Hexagonal Fe3Al7Ge3 from first principles

The starting structure is that of Mn3Al10 (P63/mmc), with Mn replaced by Fe, and the Al on one of its sites replaced by Ge.

Method
VASP relaxed the atoms and the lattice in PBE, with PBE PAW potentials (Al, Fe_pv, Ge_d), a 520 eV cutoff, Gaussian smearing of 0.1 eV and 4×4×4 k-points along the computed cell's own vectors. The spins are collinear and spin–orbit coupling is left out, so no moment has an orbital part. An atom's moment is the part within a sphere round it, so the atoms' moments needn't add up to the cell's.

Computing times, on virtual CPUs of a shared Intel Xeon server
Method | k-points | Work | Runs | Total CPU time
PBE (VASP) | 4×4×4 | 1 cell of 26 atoms, relaxed | 4 | 2.9 h
A total includes any relaxation, mostly from another method's geometry, and further runs for band edges, spin states, other properties or references, whose cells and meshes can differ.

The PBE formation energy is against the pure elements, each relaxed by the same method, and has no fitted corrections. In a test on known compounds, such values lay typically 0.05 eV per atom from measured enthalpies, and over 0.18 in one case of ten. It doesn't show whether the crystal is stable against other compounds.

Results
Property | Method and value
Net spin moment of the 26-atom cell | PBE gives 0.00 μB
Formation energy | PBE gives −0.176 eV/atom
Volume | PBE gives 14.40 Å³ per atom

In PBE the state given has no atom with a moment of 0.1 μB or more, and no gap or one of under 0.1 eV. Its spins started with sizes of 3 μB on Fe. The crystal was first relaxed from a start with parallel spins, and two other patterns of signs were then tried at that geometry. Both ended with much the same moments as the first. An order that wasn't tried may lie lower. The relaxation kept the symmetry of the atoms and their starting spins. Any distortions of under 0.02 Å were then averaged out.

Structure
The crystal is hexagonal (P63/mmc). Its 26-atom cell in extended XYZ format, in Å:
26
Lattice="7.5207 0 0 -3.7604 6.5132 0 0 0 7.6425" pbc="T T T"
Al 0 0 0
Al 0 0 3.821
Al 0 2.62 7.167
Al 5.251 1.31 3.346
Al 2.269 1.31 3.346
Al 1.491 5.203 7.167
Al -1.491 5.203 7.167
Al 3.76 3.893 0.475
Al 5.251 1.31 0.475
Al 3.76 3.893 3.346
Al 2.269 1.31 0.475
Al 1.491 5.203 4.297
Al 0 2.62 4.297
Al -1.491 5.203 4.297
Fe 0 1.707 1.911
Fe 6.043 0.853 5.732
Fe 1.478 0.853 5.732
Fe 2.282 5.66 1.911
Fe -2.282 5.66 1.911
Fe 3.76 4.806 5.732
Ge 0 6.122 1.911
Ge 2.219 3.061 5.732
Ge 5.302 3.061 5.732
Ge -1.542 3.452 1.911
Ge 1.542 3.452 1.911
Ge 3.76 0.391 5.732

Spin moments in μB, in the same order of atoms:
PBE: 0.00 0.00 0.00 0.00 0.00 0.00 0.00 0.00 0.00 0.00 0.00 0.00 0.00 0.00 0.00 0.00 0.00 0.00 0.00 0.00 0.00 0.00 0.00 0.00 0.00 0.00